Relaxed structures: BiFeO3

Biaxial strain was applied to BiFeO3 in the (0001) plane. Positive strain is tensile. The atoms and the rest of the lattice relaxed, so that the only stress is the imposed one.

BiFeO3 (R3c), -1.5% biaxial strain in the (0001) plane, spin-polarized, relaxed in PBEsol (VASP):
{"group": "R3c", "cell": {"a": 5.462, "c": 13.824}, "sites": [["Bi", "6a", 0, 0, 0.4956], ["Fe", "6a", 0, 0, 0.2216], ["O", "18b", 0.103, 0.3502, 0.2866]]}
